Relaxed structures: TiMn2O6

Films of TiMn2O6 with (10-10) faces were cut to different thicknesses. Each has the bulk's composition, and bare surfaces. Indices refer to the conventional cell of the ordered crystal (P-31m). The in-plane lattice was held at the bulk's, and all atoms relaxed.

The (10-10) surface of TiMn2O6 (P-31m), 4.1 Å film, spin-polarized, not the ground state, relaxed in r2SCAN:
9
Lattice="4.782 0 0 0 4.2998 0 0 0 15.8101" pbc="T T F"
O 1.36 1.172 6.487
O 3.422 3.128 6.487
Mn 0 0 6.61
O 3.94 0.928 7.905
Ti 2.391 2.15 7.905
O 0.842 3.372 7.905
Mn 0 0 9.201
O 1.36 1.172 9.323
O 3.422 3.128 9.323

The (10-10) surface of TiMn2O6 (P-31m), 4.1 Å film, spin-polarized, not the ground state, relaxed in PBEsol (doubtful):
9
Lattice="4.7683 0 0 0 4.2838 0 0 0 15.8101" pbc="T T F"
O 1.323 1.122 6.501
O 3.445 3.162 6.501
Mn 0 0 6.7
O 3.884 0.977 7.905
Ti 2.384 2.142 7.905
O 0.885 3.307 7.905
Mn 0 0 9.11
O 1.323 1.122 9.309
O 3.445 3.162 9.309

The (10-10) surface of TiMn2O6 (P-31m), 8.3 Å film, spin-polarized, not the ground state, relaxed in r2SCAN:
18
Lattice="4.782 0 0 0 4.2998 0 0 0 19.9396" pbc="T T F"
O 1.402 1.14 6.434
O 3.38 3.16 6.434
Mn 0 0 6.691
Ti 2.391 2.15 7.635
O 3.994 0.99 7.897
O 0.788 3.31 7.897
O 1.569 1.024 9.296
O 3.213 3.275 9.296
Mn 0 0 9.379
Mn 2.391 0 10.56
O 3.96 1.024 10.643
O 0.822 3.275 10.643
O 1.603 0.99 12.042
O 3.179 3.31 12.042
Ti 0 2.15 12.304
Mn 2.391 0 13.249
O 3.793 1.14 13.505
O 0.989 3.16 13.505

The (10-10) surface of TiMn2O6 (P-31m), 8.3 Å film, spin-polarized, not the ground state, relaxed in PBEsol:
18
Lattice="4.7683 0 0 0 4.2838 0 0 0 19.9396" pbc="T T F"
O 1.393 1.127 6.444
O 3.375 3.157 6.444
Mn 0 0 6.708
Ti 2.384 2.142 7.635
O 3.978 0.995 7.916
O 0.79 3.289 7.916
O 1.563 1.022 9.298
O 3.205 3.262 9.298
Mn 0 0 9.38
Mn 2.384 0 10.56
O 3.947 1.022 10.642
O 0.821 3.262 10.642
O 1.594 0.995 12.023
O 3.174 3.289 12.023
Ti 0 2.142 12.305
Mn 2.384 0 13.231
O 3.777 1.127 13.495
O 0.991 3.157 13.495

The (10-10) surface of TiMn2O6 (P-31m), 12.4 Å film, spin-polarized, not the ground state, relaxed in r2SCAN:
27
Lattice="4.782 0 0 0 4.2998 0 0 0 24.069" pbc="T T F"
O 1.403 1.142 6.44
O 3.379 3.158 6.44
Mn 0 0 6.672
Ti 2.391 2.15 7.661
O 4.003 0.99 7.89
O 0.779 3.31 7.89
Mn 0 0 9.34
O 1.571 1.019 9.295
O 3.211 3.281 9.295
Mn 2.391 0 10.632
O 3.965 1.028 10.624
O 0.818 3.272 10.624
O 1.611 1.023 12.035
Ti 0 2.15 12.035
O 3.171 3.277 12.035
Mn 2.391 0 13.437
O 3.965 1.028 13.445
O 0.818 3.272 13.445
Mn 0 0 14.729
O 1.571 1.019 14.774
O 3.211 3.281 14.774
O 4.003 0.99 16.179
O 0.779 3.31 16.179
Ti 2.391 2.15 16.408
Mn 0 0 17.397
O 1.403 1.142 17.629
O 3.379 3.158 17.629

The (10-10) surface of TiMn2O6 (P-31m), 12.4 Å film, spin-polarized, not the ground state, relaxed in PBEsol:
27
Lattice="4.7683 0 0 0 4.2838 0 0 0 24.069" pbc="T T F"
O 1.394 1.129 6.457
O 3.374 3.155 6.457
Mn 0 0 6.694
Ti 2.384 2.142 7.668
O 3.987 0.996 7.913
O 0.781 3.288 7.913
Mn 0 0 9.345
O 1.567 1.015 9.304
O 3.201 3.269 9.304
Mn 2.384 0 10.637
O 3.952 1.026 10.629
O 0.816 3.258 10.629
O 1.607 1.018 12.035
Ti 0 2.142 12.035
O 3.161 3.265 12.035
Mn 2.384 0 13.433
O 3.952 1.026 13.44
O 0.816 3.258 13.44
Mn 0 0 14.724
O 1.567 1.015 14.765
O 3.201 3.269 14.765
O 3.987 0.996 16.156
O 0.781 3.288 16.156
Ti 2.384 2.142 16.401
Mn 0 0 17.375
O 1.394 1.129 17.612
O 3.374 3.155 17.612

The (10-10) surface of TiMn2O6 (P-31m), 16.5 Å film, spin-polarized, not the ground state, relaxed in r2SCAN:
36
Lattice="4.782 0 0 0 4.2998 0 0 0 28.1985" pbc="T T F"
O 1.403 1.141 6.432
O 3.379 3.159 6.432
Mn 0 0 6.668
Ti 2.391 2.15 7.649
O 4.001 0.99 7.884
O 0.781 3.31 7.884
Mn 0 0 9.339
O 1.571 1.02 9.287
O 3.211 3.28 9.287
Mn 2.391 0 10.611
O 3.965 1.028 10.621
O 0.817 3.272 10.621
O 1.621 1.024 12.027
O 3.161 3.276 12.027
Ti 0 2.15 12.065
Mn 2.391 0 13.39
O 3.969 1.024 13.441
O 0.813 3.276 13.441
Mn 0 0 14.809
O 1.578 1.024 14.758
O 3.205 3.276 14.758
Ti 2.391 2.15 16.133
O 4.012 1.024 16.172
O 0.77 3.276 16.172
Mn 0 0 17.588
O 1.574 1.028 17.578
O 3.208 3.272 17.578
Mn 2.391 0 18.859
O 3.962 1.02 18.912
O 0.82 3.28 18.912
O 1.61 0.99 20.314
O 3.172 3.31 20.314
Ti 0 2.15 20.55
Mn 2.391 0 21.531
O 3.794 1.141 21.767
O 0.988 3.159 21.767

The (10-10) surface of TiMn2O6 (P-31m), 16.5 Å film, spin-polarized, not the ground state, relaxed in PBEsol:
36
Lattice="4.7683 0 0 0 4.2838 0 0 0 28.1985" pbc="T T F"
O 1.394 1.129 6.454
O 3.374 3.155 6.454
Mn 0 0 6.696
Ti 2.384 2.142 7.662
O 3.986 0.996 7.913
O 0.782 3.288 7.913
O 1.566 1.016 9.301
O 3.202 3.267 9.301
Mn 0 0 9.35
Mn 2.384 0 10.621
O 3.953 1.025 10.632
O 0.815 3.259 10.632
O 1.616 1.02 12.031
O 3.152 3.264 12.031
Ti 0 2.142 12.07
Mn 2.384 0 13.392
O 3.957 1.02 13.444
O 0.811 3.264 13.444
Mn 0 0 14.807
O 1.573 1.02 14.755
O 3.195 3.264 14.755
Ti 2.384 2.142 16.129
O 4 1.02 16.167
O 0.768 3.264 16.167
Mn 0 0 17.578
O 1.569 1.025 17.566
O 3.199 3.259 17.566
Mn 2.384 0 18.848
O 3.95 1.016 18.897
O 0.818 3.267 18.897
O 1.602 0.996 20.286
O 3.166 3.288 20.286
Ti 0 2.142 20.537
Mn 2.384 0 21.503
O 3.778 1.129 21.744
O 0.99 3.155 21.744
